Relaxed structures: Sn5Ge4Si

In Sn5Ge4Si, every Ge atom was replaced by C or Pb. Each began in the structure of Sn5Ge4Si, and the atoms and the lattice relaxed within its symmetry.

Sn5Ge4Si (Cm), relaxed in optB88-vdW (SIESTA):
{"group": "Cm", "cell": {"a": 14.521, "b": 4.403, "c": 10.771, "beta": 119.11}, "sites": [["Ge", "2a", 0.1994, 0, 0.5592], ["Ge", "2a", 0.2992, 0.5, 0.1827], ["Ge", "2a", 0.3107, 0.5, 0.9553], ["Ge", "2a", 0.4995, 0.5, 0.7655], ["Si", "2a", 0.4932, 0.5, 0.9903], ["Sn", "2a", 0.0965, 0.5, 0.1295], ["Sn", "2a", 0.1072, 0.5, 0.4036], ["Sn", "2a", 0.2017, 0, 0.8114], ["Sn", "2a", 0.3921, 0, 0.3398], ["Sn", "2a", 0.4003, 0, 0.6127]]}

Sn5C4Si (Cm), relaxed in PBEsol (our DFT code):
{"group": "Cm", "cell": {"a": 11.928, "b": 3.63, "c": 9.111, "beta": 115.7}, "sites": [["C", "2a", 0.0058, 0, 0.2266], ["C", "2a", 0.1977, 0, 0.0373], ["C", "2a", 0.2003, 0, 0.8727], ["C", "2a", 0.2881, 0.5, 0.4036], ["Si", "2a", 0.0359, 0, 0.0387], ["Sn", "2a", 0.0962, 0.5, 0.3755], ["Sn", "2a", 0.1239, 0.5, 0.71], ["Sn", "2a", 0.3036, 0.5, 0.1766], ["Sn", "2a", 0.3644, 0, 0.5474], ["Sn", "2a", 0.384, 0, 0.8615]]}

Sn5C4Si (Cm), relaxed in optB88-vdW (SIESTA):
{"group": "Cm", "cell": {"a": 12.2, "b": 3.733, "c": 9.295, "beta": 115.73}, "sites": [["C", "2a", 0.2112, 0, 0.595], ["C", "2a", 0.2993, 0.5, 0.1267], ["C", "2a", 0.3036, 0.5, 0.9631], ["C", "2a", 0.4936, 0.5, 0.775], ["Si", "2a", 0.4658, 0.5, 0.9637], ["Sn", "2a", 0.1153, 0.5, 0.1367], ["Sn", "2a", 0.1342, 0.5, 0.4504], ["Sn", "2a", 0.1969, 0, 0.8235], ["Sn", "2a", 0.3768, 0, 0.291], ["Sn", "2a", 0.4033, 0, 0.6248]]}

Sn5Pb4Si (Cm), relaxed in PBEsol (our DFT code):
{"group": "Cm", "cell": {"a": 15.435, "b": 4.624, "c": 11.413, "beta": 119.14}, "sites": [["Pb", "2a", 0.1852, 0, 0.0478], ["Pb", "2a", 0.2051, 0, 0.8008], ["Pb", "2a", 0.3037, 0.5, 0.4584], ["Pb", "2a", 0.4948, 0.5, 0.2303], ["Si", "2a", 0.4952, 0.5, 0.9948], ["Sn", "2a", 0.0968, 0.5, 0.3917], ["Sn", "2a", 0.1004, 0.5, 0.6417], ["Sn", "2a", 0.296, 0.5, 0.1995], ["Sn", "2a", 0.4088, 0, 0.6161], ["Sn", "2a", 0.414, 0, 0.8688]]}

Sn5Pb4Si (Cm), relaxed in optB88-vdW (SIESTA):
{"group": "Cm", "cell": {"a": 15.795, "b": 4.725, "c": 11.679, "beta": 119.08}, "sites": [["Pb", "2a", 0.1854, 0, 0.0479], ["Pb", "2a", 0.2048, 0, 0.8009], ["Pb", "2a", 0.3039, 0.5, 0.4584], ["Pb", "2a", 0.4949, 0.5, 0.2307], ["Si", "2a", 0.495, 0.5, 0.9946], ["Sn", "2a", 0.0971, 0.5, 0.3921], ["Sn", "2a", 0.1003, 0.5, 0.6416], ["Sn", "2a", 0.2962, 0.5, 0.1996], ["Sn", "2a", 0.4089, 0, 0.6161], ["Sn", "2a", 0.4133, 0, 0.8681]]}
